Crystal record: Nb3AlCN (P-3m1)

Nb3AlCN was derived from Ti3AlCN (P-3m1) by replacing Ti by Nb.

Structure relaxed by r2SCAN in our DFT code. Also run on that structure: the hybrid HSE06 (our DFT code). Relaxed separately: PBEsol (our DFT code) and the machine-learned potential PET-OMAD-S.

Computing times, on virtual CPUs of a shared AMD EPYC server
Method | k-points | One run
r2SCAN (our DFT code) | 11×11×2 | 32 s on 1 CPU
PBEsol (our DFT code) | 11×11×2 | 20 s on 1 CPU
SCAN+rVV10 (VASP) | 11×11×2 | not given
r2SCAN+SOC (our DFT code) | 11×11×2 | 80 s on 1 CPU
HSE06 (our DFT code) | 10×10×2 | 51 s on 4 CPUs
HISS (our DFT code) | 10×10×2 | 50 s on 4 CPUs
PET-OMAD-S | n/a | under 1 s on 1 CPU
One run is the wall time to compute the 12-atom cell from scratch, at fixed geometry with those k-points, plus any analysis of its bands, orbitals and charges, which differs between methods.

The formation energy's elemental references include diamond-cubic C. HSE06 tends to make a metal's bands too wide and its moments too large, so a GGA is often nearer to measurement. The density of states is a broadened average over interpolated bands, and can be 20% or more from the value at the Fermi level itself.

data_Nb3AlCN
_symmetry_space_group_name_H-M 'P-3m1'
_symmetry_Int_Tables_number 164
_cell_length_a 3.099
_cell_length_b 3.099
_cell_length_c 19.155
_cell_angle_alpha 90
_cell_angle_beta 90
_cell_angle_gamma 120
loop_
_atom_site_label
_atom_site_fract_x
_atom_site_fract_y
_atom_site_fract_z
C1 0.6667 0.3333 0.4308
N1 0.6667 0.3333 0.066
Al1 0 0 0.2482
Nb1 0 0 0
Nb2 0 0 0.5
Nb3 0.3333 0.6667 0.1312
Nb4 0.3333 0.6667 0.3656

At 0 K, PBEsol finds an imaginary vibration in a supercell of 600 atoms, which may only come from too few k-points.

Property | r2SCAN | HSE06 | PBEsol | PET-OMAD-S
Formation energy (eV/atom) | −0.775 | n/a | −0.770 | −0.772
Volume per atom (Å³) | 13.27 | n/a | 13.05 | 13.04
Bulk modulus (GPa) | n/a | n/a | 217 | 193
Density of states within 0.4 eV of E_F (states/eV per atom) | 0.41 | 0.34 | 0.42 | n/a
Shear modulus (GPa) | n/a | n/a | 122 | 105
Debye temperature from elasticity (K) | n/a | n/a | 586 | 545
Highest phonon at Γ (cm⁻¹) | n/a | n/a | 651 | 628

It has no band gap in r2SCAN, and the states at the Fermi level are mainly Nb d. It has none in HSE06 or HISS either.